Orthorhombic Zn5S2SeTe2 from first principles

This crystal was built from Zn5S2SeTe2 (Imm2; itself made from Zn5S4Se by substitution) by rearranging the S and Se atoms into a pattern of space group C2221.

Structure relaxed by PBE in the program VASP. Also run on that structure: the hybrid HSE06@PBE (GPAW). Relaxed separately: the machine-learned potential MACE-MPA-0.

Computing times, on virtual CPUs of a shared server
Method | k-points | One run
PBE (VASP) | 4×4×4 | not given
HSE06@PBE (GPAW) | 2×2×2 | 4.6 min on 6 CPUs
MACE-MPA-0 | n/a | under 1 s on 1 CPU
One run is the wall time to compute the 20-atom cell from scratch, at fixed geometry with those k-points, plus any analysis of its bands, orbitals and charges, which differs between methods.

Spin-orbit coupling is left out of the properties listed below, though the crystal holds Te. The formation energy's elemental references include the S8 molecule.

data_Zn5S2SeTe2
_symmetry_space_group_name_H-M 'C2221'
_symmetry_Int_Tables_number 20
_cell_length_a 5.822
_cell_length_b 28.756
_cell_length_c 5.822
_cell_angle_alpha 90
_cell_angle_beta 90
_cell_angle_gamma 90
loop_
_atom_site_label
_atom_site_fract_x
_atom_site_fract_y
_atom_site_fract_z
S1 0 0.1603 0.75
Se1 0 0.6601 0.25
S2 0 0.2499 0.25
Zn1 0.2572 0.2935 0.008
Zn2 0.2403 0.8863 0.0074
Zn3 0.7454 0 0
Te1 0 0.0562 0.25
Te2 0 0.4427 0.25

At 0 K, MACE-MPA-0 finds no imaginary vibration in a supercell of 80 atoms.

Property | Method and value
Band gap (eV) | PBE gives 0.97, HSE06@PBE gives 1.80
Formation energy (eV/atom) | PBE gives −0.609, MACE-MPA-0 gives −0.626
Volume per atom (Å³) | PBE gives 24.37, MACE-MPA-0 gives 24.53
Bulk modulus (GPa) | MACE-MPA-0 gives 52
Harmonic-mean electron mass (m_e) | PBE gives 0.102
Harmonic-mean hole mass (m_e) | PBE gives 0.25

In PBE the gap is direct in this ordered cell; the valence edge is mainly Te p. The force field Stillinger-Weber disagrees on the bulk modulus, giving 82 GPa. Local-orbital LDA in the program CP2K disagrees on the volume per atom, giving 22.56 Å³.